GaAlB2Sb4 (Pmm2)

This crystal was derived from GaAlB2N4 (Pmm2; itself made from BN by substitution) by replacing N by Sb.

Method
We optimised the atoms and lattice with plane-wave rVV10 in our DFT code, keeping the symmetry.

Computing times, on virtual CPUs of a shared Intel Xeon (Granite Rapids) server
Method | k-points | One run
rVV10 (our DFT code) | 7×3×4 | 68 s on 1 CPU
r2SCAN (VASP) | 7×3×4 | not given
One run is the wall time to compute the 8-atom cell from scratch, at fixed geometry with those k-points, plus any analysis of its bands, orbitals and charges, which differs between methods.

The cell's proportions changed by 31% as it relaxed. A machine-learned potential finds that this structure, once disturbed, distorts and gains at least 332 meV per atom. The geometry comes from the rVV10 functional, which tends to make lattice constants too large, by up to about 3%.

Structure
{"space_group": "Pmm2 (No. 25)", "abc_angstrom": [4.079, 7.11, 7.365], "angles": [90, 90, 90], "sites": [["B", "1d", 0.5, 0.5, 0.1449], ["B", "1c", 0.5, 0, 0.5187], ["Sb", "1c", 0.5, 0, 0.2252], ["Sb", "1b", 0, 0.5, 0.2834], ["Sb", "1a", 0, 0, 0.6545], ["Sb", "1d", 0.5, 0.5, 0.8508], ["Al", "1a", 0, 0, 0.0143], ["Ga", "1b", 0, 0.5, 0.6416]]}

Al has 3 Sb at 2.56 to 2.65 Å; Ga has 3 Sb at 2.56 to 2.64 Å; B has 3 Sb at 2.16 to 2.28 Å.

Stability
At 0 K, rVV10 finds it unstable, with imaginary vibration at the zone centre (down to 229i cm⁻¹). In rVV10 it is unstable against its elements.

Properties
Property | rVV10
Formation energy (eV/atom) | 0.686
Volume per atom (Å³) | 26.70
Highest TO phonon at Γ (cm⁻¹) | 636

It has no band gap in rVV10. Local-orbital LDA in the program CP2K disagrees on the volume per atom, giving 23.40 Å³.